Relaxed structures: Sc3Zn4Al2

Films of Sc3Zn4Al2 with (010) faces were cut to different thicknesses. Each has the bulk's composition, and bare surfaces. Indices refer to the conventional cell of the ordered crystal (C2/m). On the hexagonal axes of the simpler crystal in which Al and Zn aren't told apart, (010) is of the type {11-20}. The in-plane lattice was held at the bulk's, and all atoms relaxed.

Sc3Zn4Al2 (C2/m), relaxed in PBEsol:
{"group": "C2/m", "cell": {"a": 9.839, "b": 4.319, "c": 8.154, "beta": 116.91}, "sites": [["Al", "4i", 0.1125, 0.5, 0.2781], ["Sc", "2a", 0, 0, 0], ["Sc", "4i", 0.1649, 0.5, 0.6715], ["Zn", "4i", 0.0702, 0, 0.4062], ["Zn", "4i", 0.2102, 0.5, 0.0408]]}

The (010) surface of Sc3Zn4Al2 (C2/m), 4.3 Å film, relaxed in r2SCAN (doubtful: the cells may differ in a second way, such as a distortion that only some of them made, so their differences needn't come from the stated change):
18
Lattice="9.6656 0.0002 0 -3.2241 7.5431 0 0 0 15.1599" pbc="T T F"
Al 7.294 1.298 6.328
Al -0.853 6.245 6.328
Zn 2.181 1.374 6.433
Sc 0.003 3.464 6.393
Sc 6.439 4.08 6.393
Zn 4.26 6.169 6.433
Zn 4.753 1.375 6.645
Zn 1.689 6.168 6.645
Sc 0 0 7.602
Sc 3.221 3.772 7.558
Zn 8.134 2.397 8.515
Zn -1.692 5.147 8.515
Zn 1.039 2.398 8.727
Zn 5.402 5.146 8.727
Sc 3.218 0.308 8.767
Al 5.592 2.473 8.832
Al 0.849 5.07 8.832
Sc 3.223 7.235 8.767

The (010) surface of Sc3Zn4Al2 (C2/m), 4.3 Å film, relaxed in PBEsol (doubtful: the cells may differ in a second way, such as a distortion that only some of them made, so their differences needn't come from the stated change):
18
Lattice="9.5229 0.0046 0 -3.1731 7.5112 0 0 0 15.1599" pbc="T T F"
Al 7.255 1.294 6.293
Al -0.905 6.222 6.293
Zn 2.136 1.363 6.409
Zn 4.213 6.153 6.409
Sc 0.012 3.477 6.453
Sc 6.338 4.039 6.453
Zn 4.711 1.375 6.62
Zn 1.639 6.141 6.62
Sc 3.175 3.758 7.503
Sc 0 0 7.657
Zn 7.987 2.388 8.54
Zn -1.637 5.128 8.54
Sc 3.163 0.281 8.707
Sc 3.186 7.234 8.707
Zn 1.039 2.395 8.751
Zn 5.311 5.121 8.751
Al 5.443 2.468 8.867
Al 0.907 5.047 8.867

The (010) surface of Sc3Zn4Al2 (C2/m), 6.5 Å film, relaxed in r2SCAN:
27
Lattice="9.6656 0.0002 0 -3.2241 7.5431 0 0 0 17.3199" pbc="T T F"
Al 8.026 1.301 6.376
Al -1.584 6.242 6.376
Zn 5.208 1.225 6.484
Zn 1.299 1.286 6.482
Zn 1.234 6.318 6.484
Zn 5.142 6.258 6.482
Sc -0.057 3.765 6.594
Sc 3.221 3.772 6.602
Sc 6.498 3.779 6.594
Sc 0 0 8.66
Sc 3.17 0.075 8.66
Zn 1.719 2.512 8.66
Al 4.816 2.479 8.66
Zn 7.973 2.469 8.66
Zn 4.722 5.031 8.66
Zn -1.532 5.075 8.66
Al 1.626 5.065 8.66
Sc 3.271 7.468 8.66
Sc -0.057 3.765 10.726
Sc 3.221 3.772 10.718
Sc 6.498 3.779 10.726
Zn 5.208 1.225 10.836
Zn 1.299 1.286 10.838
Zn 1.234 6.318 10.836
Zn 5.142 6.258 10.838
Al 8.026 1.301 10.944
Al -1.584 6.242 10.944

The (010) surface of Sc3Zn4Al2 (C2/m), 6.5 Å film, relaxed in PBEsol:
27
Lattice="9.5229 0.0046 0 -3.1731 7.5112 0 0 0 17.3199" pbc="T T F"
Al 7.916 1.298 6.384
Al -1.566 6.218 6.384
Zn 5.094 1.226 6.48
Zn 1.321 1.279 6.502
Zn 5.029 6.237 6.502
Zn 1.256 6.29 6.48
Sc -0.047 3.749 6.597
Sc 3.175 3.758 6.594
Sc 6.397 3.767 6.597
Sc 0 0 8.66
Sc 3.127 0.07 8.66
Zn 1.692 2.513 8.66
Al 4.748 2.474 8.66
Zn 7.866 2.474 8.66
Zn -1.516 5.041 8.66
Al 1.602 5.041 8.66
Zn 4.658 5.003 8.66
Sc 3.222 7.446 8.66
Sc -0.047 3.749 10.723
Sc 3.175 3.758 10.725
Sc 6.397 3.767 10.723
Zn 5.094 1.226 10.839
Zn 1.321 1.279 10.818
Zn 5.029 6.237 10.818
Zn 1.256 6.29 10.839
Al 7.916 1.298 10.936
Al -1.566 6.218 10.936

The (010) surface of Sc3Zn4Al2 (C2/m), 8.6 Å film, relaxed in r2SCAN:
36
Lattice="9.6656 0.0002 0 -3.2241 7.5431 0 0 0 19.4798" pbc="T T F"
Zn 5.155 1.258 6.425
Al 8.038 1.309 6.382
Al -1.596 6.234 6.382
Zn 1.286 6.285 6.425
Zn 1.319 1.291 6.482
Sc -0.04 3.764 6.539
Sc 3.221 3.772 6.506
Sc 6.481 3.779 6.539
Zn 5.122 6.253 6.482
Sc 0 0 8.646
Sc 3.206 0.063 8.582
Al 4.836 2.516 8.65
Al 1.605 5.027 8.65
Sc 3.235 7.48 8.582
Zn 1.757 2.51 8.674
Zn 7.917 2.516 8.666
Zn -1.475 5.028 8.666
Zn 4.685 5.033 8.674
Zn 1.464 1.261 10.806
Zn 4.97 1.256 10.814
Al 8.05 1.256 10.83
Sc 3.221 3.772 10.834
Al -1.609 6.287 10.83
Zn 1.472 6.287 10.814
Zn 4.978 6.282 10.806
Sc 0.015 3.709 10.897
Sc 6.427 3.835 10.897
Sc 3.26 0.008 12.941
Sc 3.181 7.536 12.941
Sc 0 0 12.974
Zn 1.902 2.481 12.998
Zn 4.54 5.062 12.998
Al 4.849 2.463 13.098
Zn 7.731 2.514 13.055
Zn -1.29 5.03 13.055
Al 1.593 5.081 13.098

The (010) surface of Sc3Zn4Al2 (C2/m), 8.6 Å film, relaxed in PBEsol:
36
Lattice="9.5229 0.0046 0 -3.1731 7.5112 0 0 0 19.4798" pbc="T T F"
Zn 5.025 1.261 6.431
Al 7.924 1.305 6.385
Al -1.575 6.211 6.385
Zn 1.325 6.255 6.431
Zn 1.353 1.29 6.495
Sc -0.032 3.749 6.548
Sc 3.175 3.758 6.528
Sc 6.382 3.767 6.548
Zn 4.997 6.226 6.495
Sc 0 0 8.636
Sc 3.162 0.062 8.577
Sc 3.188 7.454 8.577
Zn 1.712 2.506 8.683
Al 4.777 2.507 8.663
Zn 7.811 2.514 8.665
Zn -1.461 5.002 8.665
Al 1.573 5.009 8.663
Zn 4.638 5.01 8.683
Zn 4.887 1.249 10.815
Zn 1.463 1.252 10.796
Al 7.921 1.255 10.817
Sc 3.175 3.758 10.844
Al -1.571 6.261 10.817
Zn 1.463 6.267 10.815
Zn 4.887 6.263 10.796
Sc 0.013 3.696 10.903
Sc 6.336 3.82 10.903
Sc 3.207 0.009 12.932
Sc 3.143 7.506 12.932
Sc 0 0 12.952
Zn 1.822 2.468 12.985
Zn 7.673 2.501 13.049
Zn -1.323 5.014 13.049
Zn 4.528 5.047 12.985
Al 4.773 2.457 13.095
Al 1.576 5.059 13.095
